Relaxed structures: Pd2Co2Ni2Ge3

In Pd2Co2Ni2Ge3, a fraction x of the Ge atoms was replaced by Si. Every composition used one cell of 9 atoms with 3 of these sites, and the atoms and the lattice relaxed.

Pd2Co2Ni2Ge3 (Amm2), spin-polarized, relaxed in r2SCAN (GPAW) (doubtful):
{"group": "Amm2", "cell": {"a": 3.605, "b": 10.739, "c": 6.146}, "sites": [["Co", "2a", 0, 0, 0.2583], ["Co", "2b", 0.5, 0, 0.5663], ["Ge", "2b", 0.5, 0, 0.9872], ["Ge", "4d", 0, 0.1696, 0.5063], ["Ni", "4d", 0, 0.1229, 0.8723], ["Pd", "4e", 0.5, 0.1986, 0.2155]]}

Pd2Co2Ni2Ge3 (Amm2), spin-polarized, relaxed in PBEsol (VASP):
{"group": "Amm2", "cell": {"a": 3.575, "b": 10.308, "c": 6.187}, "sites": [["Co", "2a", 0, 0, 0.7572], ["Co", "2b", 0.5, 0, 0.3937], ["Ge", "2b", 0.5, 0, 0.0065], ["Ge", "4d", 0, 0.1548, 0.4975], ["Ni", "4d", 0, 0.1276, 0.1252], ["Pd", "4e", 0.5, 0.2089, 0.7986]]}

Pd2Co2Ni2Ge3 (Amm2), spin-polarized, relaxed in SOGGA (VASP):
{"group": "Amm2", "cell": {"a": 3.564, "b": 10.283, "c": 6.157}, "sites": [["Co", "2a", 0, 0, 0.757], ["Co", "2b", 0.5, 0, 0.396], ["Ge", "2b", 0.5, 0, 0.0068], ["Ge", "4d", 0, 0.1554, 0.4974], ["Ni", "4d", 0, 0.1273, 0.1251], ["Pd", "4e", 0.5, 0.2086, 0.7976]]}

Pd2Co2Ni2SiGe2 (Pm), spin-polarized, relaxed in r2SCAN (GPAW) (doubtful):
{"group": "Pm", "cell": {"a": 6.093, "b": 3.58, "c": 6.108, "beta": 119.29}, "sites": [["Co", "1a", 0.7386, 0, 0.0025], ["Co", "1b", 0.4418, 0.5, 0.0184], ["Ge", "1a", 0.3255, 0, 0.6619], ["Ge", "1b", 0.0115, 0.5, 0.0003], ["Ni", "1a", 0.2587, 0, 0.2444], ["Ni", "1a", 0.9979, 0, 0.7473], ["Pd", "1b", 0.59, 0.5, 0.5917], ["Pd", "1b", 0.9704, 0.5, 0.3938], ["Si", "1a", 0.6656, 0, 0.3398]]}

Pd2Co2Ni2SiGe2 (Pm), spin-polarized, relaxed in PBEsol (VASP):
{"group": "Pm", "cell": {"a": 5.982, "b": 3.56, "c": 5.992, "beta": 118.93}, "sites": [["Co", "1a", 0.25, 0, 0.2505], ["Co", "1b", 0.5786, 0.5, 0.6068], ["Ge", "1a", 0.6615, 0, 0.3464], ["Ge", "1b", 0.9913, 0.5, 0.991], ["Ni", "1a", 0.0052, 0, 0.7468], ["Ni", "1a", 0.7436, 0, 0.9977], ["Pd", "1b", 0.018, 0.5, 0.421], ["Pd", "1b", 0.4062, 0.5, 0.9804], ["Si", "1a", 0.3456, 0, 0.6594]]}

Pd2Co2Ni2SiGe2 (Pm), spin-polarized, relaxed in SOGGA (VASP):
{"group": "Pm", "cell": {"a": 5.958, "b": 3.552, "c": 5.968, "beta": 118.9}, "sites": [["Co", "1a", 0.2493, 0, 0.2501], ["Co", "1b", 0.5784, 0.5, 0.6049], ["Ge", "1a", 0.6617, 0, 0.3462], ["Ge", "1b", 0.9911, 0.5, 0.991], ["Ni", "1a", 0.0052, 0, 0.7474], ["Ni", "1a", 0.744, 0, 0.9976], ["Pd", "1b", 0.0177, 0.5, 0.4215], ["Pd", "1b", 0.4072, 0.5, 0.9816], ["Si", "1a", 0.3454, 0, 0.6598]]}

Pd2Co2Ni2Si2Ge (Pm), relaxed in PBEsol (VASP):
{"group": "Pm", "cell": {"a": 5.932, "b": 3.498, "c": 5.948, "beta": 118.17}, "sites": [["Co", "1a", 0.7586, 0, 0.7586], ["Co", "1b", 0.4007, 0.5, 0.3792], ["Ge", "1a", 0.3415, 0, 0.6513], ["Ni", "1a", 0.2525, 0, 0.0006], ["Ni", "1a", 0.9967, 0, 0.2492], ["Pd", "1b", 0.6021, 0.5, 0.0238], ["Pd", "1b", 0.9889, 0.5, 0.5875], ["Si", "1a", 0.6521, 0, 0.3438], ["Si", "1b", 0.0071, 0.5, 0.006]]}

Pd2Co2Ni2Si2Ge (Pm), relaxed in SOGGA (VASP):
{"group": "Pm", "cell": {"a": 5.913, "b": 3.486, "c": 5.929, "beta": 118.18}, "sites": [["Co", "1a", 0.7587, 0, 0.7587], ["Co", "1b", 0.4014, 0.5, 0.3807], ["Ge", "1a", 0.3413, 0, 0.6516], ["Ni", "1a", 0.2522, 0, 0.0006], ["Ni", "1a", 0.9966, 0, 0.249], ["Pd", "1b", 0.6011, 0.5, 0.0227], ["Pd", "1b", 0.9891, 0.5, 0.5871], ["Si", "1a", 0.6524, 0, 0.3435], ["Si", "1b", 0.0071, 0.5, 0.0061]]}

Pd2Co2Ni2Si3 (Amm2), relaxed in PBEsol (VASP):
{"group": "Amm2", "cell": {"a": 3.507, "b": 10.015, "c": 6.048}, "sites": [["Co", "2a", 0, 0, 0.755], ["Co", "2b", 0.5, 0, 0.3922], ["Ni", "4d", 0, 0.1274, 0.1252], ["Pd", "4e", 0.5, 0.2088, 0.8015], ["Si", "2b", 0.5, 0, 0.0063], ["Si", "4d", 0, 0.1538, 0.4965]]}

Pd2Co2Ni2Si3 (Amm2), relaxed in SOGGA (VASP):
{"group": "Amm2", "cell": {"a": 3.496, "b": 9.99, "c": 6.026}, "sites": [["Co", "2a", 0, 0, 0.7553], ["Co", "2b", 0.5, 0, 0.3937], ["Ni", "4d", 0, 0.1272, 0.1251], ["Pd", "4e", 0.5, 0.2086, 0.8005], ["Si", "2b", 0.5, 0, 0.0066], ["Si", "4d", 0, 0.1542, 0.4966]]}
